B4AlSb2PAs2 (Imm2)

This crystal was modelled from Ga4AlP3As2 (Imm2; itself made from GaP by substitution) by replacing Ga by B, then replacing 66.7% of the P by Sb in an ordered pattern.

Structure relaxed by r2SCAN in the program VASP. Also run on that structure: the hybrid HSE06 (VASP). Relaxed separately: PBEsol (Quantum ESPRESSO) and the machine-learned potential PET-MAD-S 1.6.

Computing times, on virtual CPUs of a shared Intel Xeon server
Method | k-points | One run
r2SCAN (VASP) | 9×9×9 | not given
r2SCAN (GPAW) | 9×9×9 | 42 min on 8 CPUs
PBEsol (Quantum ESPRESSO) | 9×9×9 | not given
SCAN (VASP) | 9×9×9 | not given
HSE06 (VASP) | 10×10×10 | not given
PET-MAD-S 1.6 | n/a | under 1 s on 1 CPU
One run is the wall time to compute the 10-atom cell from scratch, at fixed geometry with those k-points, plus any analysis of its bands, orbitals and charges, which differs between methods. HSE06 (VASP) takes its exact exchange from every second k-point along each axis.

Spin-orbit coupling is left out of the properties listed below, though the crystal holds Sb. The formation energy's elemental references include orthorhombic P.

The crystal is orthorhombic, Imm2 (No. 44), with a = 3.614 Å, b = 17.982 Å, c = 5.157 Å. Its sites are Al 2a (0, 0, 0.037); P 2b (1/2, 0, 0.307); Sb 4d (0, 0.1129, 0.732); B 4d (0, 0.3986, 0.972), 4d (0, 0.2116, 0.008); As 4d (0, 0.3003, 0.741). Al has 2 P at 2.28 and 2 Sb at 2.57 Å.

Band gap (eV): r2SCAN gives 0.83, HSE06 gives 1.24, PBEsol gives 0.52
Formation energy (eV/atom): r2SCAN gives 0.078, PBEsol gives 0.139, PET-MAD-S 1.6 gives 0.073
Volume per atom (Å³): r2SCAN gives 16.76, PBEsol gives 16.53, PET-MAD-S 1.6 gives 16.66
Bulk modulus (GPa): PET-MAD-S 1.6 gives 106
Harmonic-mean electron mass (m_e): r2SCAN gives 0.294
Harmonic-mean hole mass (m_e): r2SCAN gives 0.22

In r2SCAN the gap is indirect.

At 0 K, PET-MAD-S 1.6 finds no imaginary vibration in a supercell of 80 atoms. In r2SCAN it is unstable against its elements.